Relaxed structures: MoSe2

In MoSe2, one Mo atom in 8 was replaced by Sb, W or Re. All runs used one cell of 24 atoms, in which the atoms and the lattice relaxed.

Sb substituting for Mo in MoSe2 (P63/mmc), 1 in 8, spin-polarized, relaxed in r2SCAN+D3(BJ) (VASP):
{"group": "P-6m2", "cell": {"a": 6.782, "c": 12.834}, "sites": [["Mo", "1c", "1/3", "2/3", 0], ["Mo", "3j", 0.3335, 0.1667, 0], ["Mo", "3k", 0.5044, 0.0088, 0.5], ["Sb", "1b", 0, 0, 0.5], ["Se", "2g", 0, 0, 0.1268], ["Se", "2h", "1/3", "2/3", 0.3765], ["Se", "6n", 0.0001, 0.5, 0.1269], ["Se", "6n", 0.3519, 0.1759, 0.3686]]}

W substituting for Mo in MoSe2 (P63/mmc), 1 in 8, relaxed in r2SCAN+D3(BJ) (VASP):
{"group": "P-6m2", "cell": {"a": 6.604, "c": 13.008}, "sites": [["Mo", "1c", "1/3", "2/3", 0], ["Mo", "3j", 0.3333, 0.1667, 0], ["Mo", "3k", 0.001, 0.5005, 0.5], ["Se", "2g", 0, 0, 0.1274], ["Se", "2h", "1/3", "2/3", 0.3723], ["Se", "6n", 0, 0.5, 0.1274], ["Se", "6n", 0.3332, 0.1666, 0.3725], ["W", "1b", 0, 0, 0.5]]}

W substituting for Mo in MoSe2 (P63/mmc), 1 in 8, relaxed in rev-vdW-DF2 (VASP):
{"group": "P-6m2", "cell": {"a": 6.606, "c": 13.028}, "sites": [["Mo", "1c", "1/3", "2/3", 0], ["Mo", "3j", 0.3333, 0.1667, 0], ["Mo", "3k", 0.0009, 0.5004, 0.5], ["Se", "2g", 0, 0, 0.1287], ["Se", "2h", "1/3", "2/3", 0.371], ["Se", "6n", 0, 0.5, 0.1287], ["Se", "6n", 0.3335, 0.1667, 0.3711], ["W", "1b", 0, 0, 0.5]]}

Re substituting for Mo in MoSe2 (P63/mmc), 1 in 8, spin-polarized, relaxed in r2SCAN+D3(BJ) (VASP):
{"group": "P-6m2", "cell": {"a": 6.605, "c": 12.942}, "sites": [["Mo", "1c", "1/3", "2/3", 0], ["Mo", "3j", 0.3333, 0.1666, 0], ["Mo", "3k", 0.0056, 0.5028, 0.5], ["Re", "1b", 0, 0, 0.5], ["Se", "2g", 0, 0, 0.128], ["Se", "2h", "1/3", "2/3", 0.3703], ["Se", "6n", 0.3316, 0.1658, 0.3731], ["Se", "6n", 0.5001, 0.0002, 0.1282]]}

Re substituting for Mo in MoSe2 (P63/mmc), 1 in 8, spin-polarized, relaxed in rev-vdW-DF2 (VASP):
{"group": "P-6m2", "cell": {"a": 6.583, "c": 12.966}, "sites": [["Mo", "1c", "1/3", "2/3", 0], ["Mo", "3j", 0.3331, 0.1665, 0], ["Mo", "3k", 0.0031, 0.5016, 0.5], ["Re", "1b", 0, 0, 0.5], ["Se", "2g", 0, 0, 0.1299], ["Se", "2h", "1/3", "2/3", 0.3685], ["Se", "6n", 0.3317, 0.1659, 0.3703], ["Se", "6n", 0.5001, 0.0001, 0.1298]]}
